Relaxed structures: Nb4AsP3

In Nb4AsP3, one As atom in 4 (site 2 of 2) was replaced by Si or Ge. All runs used one cell of 32 atoms, in which the atoms and the lattice relaxed.

Nb4AsP3 (Cm), relaxed in HSE06:
{"group": "Cm", "cell": {"a": 15.207, "b": 3.359, "c": 11.918, "beta": 122.49}, "sites": [["As", "2a", 0.1676, 0.5, 0.4999], ["As", "2a", 0.4155, 0, 0.248], ["Nb", "2a", 0.0627, 0.5, 0.8136], ["Nb", "2a", 0.0633, 0, 0.308], ["Nb", "2a", 0.1239, 0, 0.6283], ["Nb", "2a", 0.1251, 0.5, 0.1247], ["Nb", "2a", 0.3089, 0.5, 0.0565], ["Nb", "2a", 0.3171, 0, 0.5657], ["Nb", "2a", 0.3745, 0, 0.8738], ["Nb", "2a", 0.3746, 0.5, 0.3795], ["P", "2a", 0.166, 0, 0.999], ["P", "2a", 0.2288, 0.5, 0.811], ["P", "2a", 0.23, 0, 0.3128], ["P", "2a", 0.4181, 0.5, 0.7511], ["P", "2a", 0.4785, 0.5, 0.0597], ["P", "2a", 0.4803, 0, 0.5642]]}

Nb4AsP3 (Cm), relaxed in HISS:
{"group": "Cm", "cell": {"a": 15.171, "b": 3.348, "c": 11.896, "beta": 122.56}, "sites": [["As", "2a", 0.1676, 0.5, 0.4999], ["As", "2a", 0.4155, 0, 0.2481], ["Nb", "2a", 0.0627, 0.5, 0.8135], ["Nb", "2a", 0.0633, 0, 0.308], ["Nb", "2a", 0.1239, 0, 0.6281], ["Nb", "2a", 0.1251, 0.5, 0.1246], ["Nb", "2a", 0.3089, 0.5, 0.0565], ["Nb", "2a", 0.317, 0, 0.5656], ["Nb", "2a", 0.3745, 0, 0.8738], ["Nb", "2a", 0.3747, 0.5, 0.3794], ["P", "2a", 0.166, 0, 0.9991], ["P", "2a", 0.2288, 0.5, 0.8111], ["P", "2a", 0.23, 0, 0.3129], ["P", "2a", 0.418, 0.5, 0.7511], ["P", "2a", 0.4785, 0.5, 0.0598], ["P", "2a", 0.4803, 0, 0.5642]]}

Si substituting for As (site 2 of 2) in Nb4AsP3 (Cm), 1 in 4, relaxed in r2SCAN:
32
Lattice="-0.0004 -6.7613 0.0002 -7.6464 -1.6907 -0.0021 -1.2026 -1.6901 -10.1068" pbc="T T T"
P -3.747 -8.451 -10.095
P -3.748 -5.071 -10.097
Nb -7.746 -8.451 -8.831
Nb -7.747 -5.072 -8.834
P -5.926 -6.761 -8.185
Nb -3.366 -6.758 -8.219
P -5.924 -3.381 -8.195
Nb -3.365 -3.383 -8.22
P -1.547 -5.071 -7.583
P -1.556 -1.69 -7.587
Nb -5.499 -8.444 -6.342
Nb -5.502 -5.079 -6.341
P -3.719 -6.759 -5.698
Nb -1.194 -6.754 -5.717
P -3.708 -3.383 -5.699
Nb -1.194 -3.388 -5.718
Si -6.985 -6.763 -5.059
As -6.989 -3.38 -5.056
Nb -3.286 -5.071 -3.835
Nb -3.281 -1.691 -3.832
P -1.491 -6.754 -3.171
P -1.489 -3.388 -3.171
Nb -6.628 -8.443 -3.13
Nb -6.627 -5.08 -3.13
As -4.758 -6.761 -2.517
As -4.758 -3.381 -2.509
Nb -1.11 -5.071 -1.259
Nb -1.113 -1.69 -1.262
P -6.931 -5.073 -0.61
Nb -4.36 -5.073 -0.569
P -6.932 -1.689 -0.611
Nb -4.36 -1.688 -0.569

Si substituting for As (site 2 of 2) in Nb4AsP3 (Cm), 1 in 4, relaxed in PBEsol:
32
Lattice="-0.0004 -6.7277 0.0002 -7.5641 -1.6823 -0.0293 -1.2256 -1.6817 -10.0114" pbc="T T T"
P -3.743 -8.409 -10.008
P -3.744 -5.046 -10.009
Nb -7.69 -8.41 -8.774
Nb -7.691 -5.046 -8.776
Nb -3.356 -6.725 -8.153
Nb -3.354 -3.366 -8.155
P -5.894 -6.728 -8.12
P -5.892 -3.364 -8.131
P -1.56 -5.046 -7.512
P -1.569 -1.681 -7.516
Nb -5.459 -8.404 -6.301
Nb -5.462 -5.052 -6.301
P -3.704 -6.726 -5.653
Nb -1.202 -6.723 -5.669
P -3.693 -3.366 -5.654
Nb -1.201 -3.369 -5.67
Si -6.933 -6.729 -5.032
As -6.936 -3.363 -5.028
Nb -3.263 -5.045 -3.811
Nb -3.258 -1.683 -3.809
Nb -6.564 -8.403 -3.123
P -1.49 -6.72 -3.144
Nb -6.563 -5.052 -3.123
P -1.488 -3.372 -3.144
As -4.718 -6.728 -2.506
As -4.718 -3.364 -2.497
Nb -1.099 -5.046 -1.254
Nb -1.101 -1.682 -1.257
P -6.861 -5.048 -0.625
Nb -4.312 -5.048 -0.581
P -6.862 -1.68 -0.626
Nb -4.311 -1.679 -0.582

Si substituting for As (site 2 of 2) in Nb4AsP3 (Cm), 1 in 4, relaxed in HSE06:
32
Lattice="-0.0005 -6.7267 0.0002 -7.5875 -1.6822 -0.0169 -1.2131 -1.6815 -10.0377" pbc="T T T"
P -3.738 -8.408 -10.031
P -3.739 -5.045 -10.032
Nb -7.703 -8.408 -8.784
Nb -7.703 -5.046 -8.786
Nb -3.357 -6.724 -8.169
Nb -3.355 -3.366 -8.17
P -5.898 -6.727 -8.136
P -5.896 -3.364 -8.146
P -1.552 -5.045 -7.533
P -1.56 -1.682 -7.537
Nb -5.469 -8.401 -6.308
Nb -5.472 -5.053 -6.307
P -3.703 -6.725 -5.665
Nb -1.196 -6.72 -5.682
P -3.693 -3.365 -5.666
Nb -1.196 -3.369 -5.683
Si -6.945 -6.728 -5.034
As -6.946 -3.362 -5.033
Nb -3.269 -5.045 -3.815
Nb -3.264 -1.682 -3.812
P -1.486 -6.719 -3.153
P -1.484 -3.372 -3.152
Nb -6.579 -8.401 -3.121
Nb -6.577 -5.053 -3.121
As -4.726 -6.727 -2.506
As -4.726 -3.364 -2.498
Nb -1.103 -5.045 -1.254
Nb -1.106 -1.682 -1.257
P -6.88 -5.047 -0.618
Nb -4.327 -5.047 -0.575
P -6.88 -1.68 -0.619
Nb -4.326 -1.679 -0.575

Ge substituting for As (site 2 of 2) in Nb4AsP3 (Cm), 1 in 4, relaxed in r2SCAN:
32
Lattice="-0.0004 -6.768 0.0002 -7.6544 -1.6924 0.0004 -1.2006 -1.6918 -10.1176" pbc="T T T"
P -3.748 -8.46 -10.107
P -3.749 -5.076 -10.108
Nb -7.752 -8.459 -8.838
Nb -7.752 -5.078 -8.838
P -5.927 -6.768 -8.194
Nb -3.367 -6.765 -8.229
P -5.926 -3.384 -8.209
Nb -3.365 -3.386 -8.232
P -1.549 -5.076 -7.589
P -1.557 -1.692 -7.602
Nb -5.494 -8.466 -6.358
Nb -5.496 -5.07 -6.357
P -3.723 -6.767 -5.706
Nb -1.207 -6.775 -5.729
P -3.709 -3.385 -5.706
Nb -1.205 -3.376 -5.731
Ge -6.993 -6.769 -5.058
As -6.992 -3.383 -5.059
Nb -3.287 -5.078 -3.839
Nb -3.285 -1.691 -3.836
P -1.493 -6.764 -3.173
P -1.49 -3.389 -3.173
Nb -6.631 -8.467 -3.113
Nb -6.63 -5.07 -3.114
As -4.766 -6.768 -2.516
As -4.754 -3.385 -2.507
Nb -1.112 -5.076 -1.26
Nb -1.114 -1.692 -1.261
P -6.94 -5.077 -0.602
Nb -4.365 -5.079 -0.568
P -6.94 -1.692 -0.604
Nb -4.363 -1.689 -0.57

Ge substituting for As (site 2 of 2) in Nb4AsP3 (Cm), 1 in 4, relaxed in PBEsol:
32
Lattice="-0.0004 -6.7347 0.0002 -7.5716 -1.6841 -0.0266 -1.2233 -1.6835 -10.0216" pbc="T T T"
P -3.743 -8.418 -10.019
P -3.745 -5.051 -10.02
Nb -7.695 -8.418 -8.78
Nb -7.695 -5.052 -8.78
Nb -3.356 -6.731 -8.163
Nb -3.354 -3.37 -8.165
P -5.895 -6.735 -8.129
P -5.893 -3.368 -8.144
P -1.561 -5.051 -7.517
P -1.57 -1.683 -7.531
Nb -5.455 -8.426 -6.316
Nb -5.456 -5.044 -6.316
P -3.709 -6.734 -5.661
Nb -1.214 -6.744 -5.68
P -3.693 -3.368 -5.66
Nb -1.211 -3.357 -5.682
Ge -6.94 -6.736 -5.03
As -6.939 -3.366 -5.031
Nb -3.264 -5.052 -3.815
Nb -3.262 -1.683 -3.813
Nb -6.567 -8.427 -3.107
P -1.491 -6.731 -3.146
Nb -6.565 -5.042 -3.107
P -1.489 -3.372 -3.146
As -4.726 -6.735 -2.506
As -4.712 -3.368 -2.495
Nb -1.101 -5.051 -1.255
Nb -1.103 -1.684 -1.256
P -6.869 -5.052 -0.617
Nb -4.317 -5.054 -0.58
P -6.869 -1.683 -0.618
Nb -4.315 -1.681 -0.582

Ge substituting for As (site 2 of 2) in Nb4AsP3 (Cm), 1 in 4, relaxed in HSE06:
32
Lattice="-0.0005 -6.7341 0.0002 -7.5954 -1.6841 -0.0142 -1.2107 -1.6833 -10.0483" pbc="T T T"
P -3.739 -8.417 -10.042
P -3.739 -5.051 -10.044
Nb -7.708 -8.417 -8.79
Nb -7.708 -5.052 -8.791
Nb -3.357 -6.731 -8.179
P -5.897 -3.368 -8.16
Nb -3.354 -3.37 -8.181
P -5.899 -6.734 -8.145
P -1.562 -1.683 -7.552
P -1.553 -5.051 -7.538
Nb -5.464 -8.424 -6.324
Nb -5.466 -5.044 -6.323
P -3.708 -6.734 -5.672
Nb -1.208 -6.743 -5.694
P -3.693 -3.368 -5.672
Nb -1.206 -3.358 -5.695
Ge -6.953 -6.736 -5.033
As -6.949 -3.366 -5.036
Nb -3.269 -5.052 -3.819
Nb -3.268 -1.682 -3.816
P -1.488 -6.73 -3.155
P -1.485 -3.372 -3.155
Nb -6.582 -8.426 -3.104
Nb -6.58 -5.042 -3.104
As -4.734 -6.734 -2.506
As -4.721 -3.368 -2.495
Nb -1.104 -5.051 -1.254
Nb -1.107 -1.684 -1.256
P -6.888 -5.052 -0.609
Nb -4.331 -5.054 -0.574
P -6.888 -1.684 -0.611
Nb -4.33 -1.68 -0.575

Ge substituting for As (site 2 of 2) in Nb4AsP3 (Cm), 1 in 4, relaxed in HISS:
32
Lattice="-0.0004 -6.7097 0.0001 -7.5787 -1.6779 -0.0075 -1.1992 -1.6773 -10.0241" pbc="T T T"
P -3.721 -8.387 -10.017
P -3.722 -5.033 -10.018
Nb -7.685 -8.386 -8.763
Nb -7.685 -5.034 -8.763
Nb -3.344 -6.707 -8.156
Nb -3.341 -3.357 -8.158
P -5.879 -6.71 -8.122
P -5.877 -3.356 -8.136
P -1.542 -5.032 -7.52
P -1.551 -1.677 -7.534
Nb -5.448 -8.393 -6.303
Nb -5.449 -5.027 -6.301
P -3.693 -6.709 -5.657
Nb -1.2 -6.717 -5.678
P -3.679 -3.356 -5.657
Nb -1.198 -3.347 -5.68
Ge -6.932 -6.711 -5.015
As -6.928 -3.354 -5.018
Nb -3.26 -5.034 -3.806
Nb -3.258 -1.676 -3.803
Nb -6.564 -8.394 -3.092
P -1.481 -6.706 -3.147
Nb -6.563 -5.025 -3.092
P -1.478 -3.36 -3.147
As -4.72 -6.71 -2.496
As -4.707 -3.355 -2.486
Nb -1.102 -5.032 -1.25
Nb -1.105 -1.678 -1.251
P -6.872 -5.033 -0.603
Nb -4.322 -5.035 -0.568
P -6.872 -1.677 -0.605
Nb -4.321 -1.675 -0.569
